BaPd2PSb (P4mm)

BaPd2PSb was modelled from BaPd2PAs (P4mm; itself made from BaPd2As2 by substitution) by replacing As by Sb.

How was it computed?
The geometry is from PBEsol (VASP, 500 eV cutoff) under symmetry constraints. Values from the machine-learned potential PET-MAD-S 1.6, SCAN (VASP) and rVV10 (Quantum ESPRESSO) follow a separate relaxation.

Computing times, on virtual CPUs of a shared server
Method | k-points | One run
PBEsol (VASP) | 8×8×6 | not given
rVV10 (Quantum ESPRESSO) | 8×8×6 | 2.1 min on 4 CPUs
SCAN (VASP) | 8×8×6 | not given
PET-MAD-S 1.6 | n/a | under 1 s on 1 CPU
One run is the wall time to compute the 5-atom cell from scratch, at fixed geometry with those k-points, plus any analysis of its bands, orbitals and charges, which differs between methods.

The density of states is a broadened average over interpolated bands, and can be 20% or more from the value at the Fermi level itself. The orbitals' densities at the program's own Fermi level add up to more than the PBEsol density of states. Two such values in three are over 10% too low, and some by half. The formation energy's elemental references include orthorhombic P.

Where are the atoms?
The crystal is tetragonal (P4mm). Its primitive cell in extended XYZ format, in Å:
5
Lattice="4.3309 0 0 0 4.3309 0 0 0 6.0176" pbc="T T T"
P 2.165 2.165 4.264
Sb 2.165 2.165 1.552
Pd 2.165 0 3.196
Pd 0 2.165 3.196
Ba 0 0 5.845

What is known of its stability?
At 0 K, PBEsol finds no imaginary vibration at the zone centre.

What does the calculation predict?
Formation energy (eV/atom): PBEsol gives −0.750, PET-MAD-S 1.6 gives −0.825, SCAN gives −0.814, rVV10 gives −0.697
Volume per atom (Å³): PBEsol gives 22.57, PET-MAD-S 1.6 gives 23.46, SCAN gives 23.30, rVV10 gives 24.10
Bulk modulus (GPa): PBEsol gives 62, PET-MAD-S 1.6 gives 55
Density of states at E_F (states/eV per atom): PBEsol gives 0.41, SCAN gives 0.32, rVV10 gives 0.39
Shear modulus (GPa): PBEsol gives 31, PET-MAD-S 1.6 gives 24
Highest phonon at Γ (cm⁻¹): PBEsol gives 282, PET-MAD-S 1.6 gives 257

It has no band gap in PBEsol.